Computed properties of Pd5Sn (Pmmn)

Pd5Sn was modelled from Ni5Al (Pmmn) by replacing Ni by Pd, then replacing Al by Sn.

Method
Structure relaxed by r2SCAN in our DFT code. Relaxed separately: the hybrid HSE06 (our DFT code) and PBEsol (our DFT code).

Computing times, on virtual CPUs of a shared AMD EPYC server
Method | k-points | One run
r2SCAN (our DFT code) | 9×4×6 | 2.3 min on 1 CPU
PBEsol (our DFT code) | 9×4×6 | 70 s on 1 CPU
revTPSS (VASP) | 9×4×6 | not given
OFR2 (VASP) | 9×4×6 | not given
HSE06 (our DFT code) | 9×4×6 | 84 s on 12 CPUs
One run is the wall time to compute the 12-atom cell from scratch, at fixed geometry with those k-points, plus any analysis of its bands, orbitals and charges, which differs between methods.

HSE06 tends to make a metal's bands too wide and its moments too large, so a GGA is often nearer to measurement. The density of states is a broadened average over interpolated bands, and can be 20% or more from the value at the Fermi level itself.

Structure
The crystal is orthorhombic (Pmmn). Its primitive cell in POSCAR format:
Pd5Sn
1.0
4.0401 0 0
0 8.3173 0
0 0 5.5732
Sn Pd
2 10
Direct
0.5 0.5 0.6262
0 0 0.3738
0.5 0.5 0.1237
0 0 0.8763
0.5 0.8331 0.1271
0 0.6669 0.8729
0.5 0.1669 0.1271
0 0.3331 0.8729
0.5 0.8337 0.6284
0 0.6663 0.3716
0.5 0.1663 0.6284
0 0.3337 0.3716

Properties
Property | Method and value
Formation energy (eV/atom) | r2SCAN gives −0.363, HSE06 gives −0.504, PBEsol gives −0.376
Volume per atom (Å³) | r2SCAN gives 15.61, HSE06 gives 15.58, PBEsol gives 15.27
Bulk modulus (GPa) | r2SCAN gives 174, PBEsol gives 189
Density of states within 0.4 eV of E_F (states/eV per atom) | r2SCAN gives 0.69, HSE06 gives 0.42, PBEsol gives 0.76
Shear modulus (GPa) | r2SCAN gives 49, PBEsol gives 53
Debye temperature from elasticity (K) | r2SCAN gives 275, PBEsol gives 288

It has no band gap in r2SCAN, and the states at the Fermi level are mainly Pd d. It has none in HSE06 either.

Experiment
A sample of this composition has been made, with a cell that fits Fm-3m (quoted by Knight and Rhys, 1959).

Stability
At 0 K, PBEsol finds no imaginary vibration at the zone centre.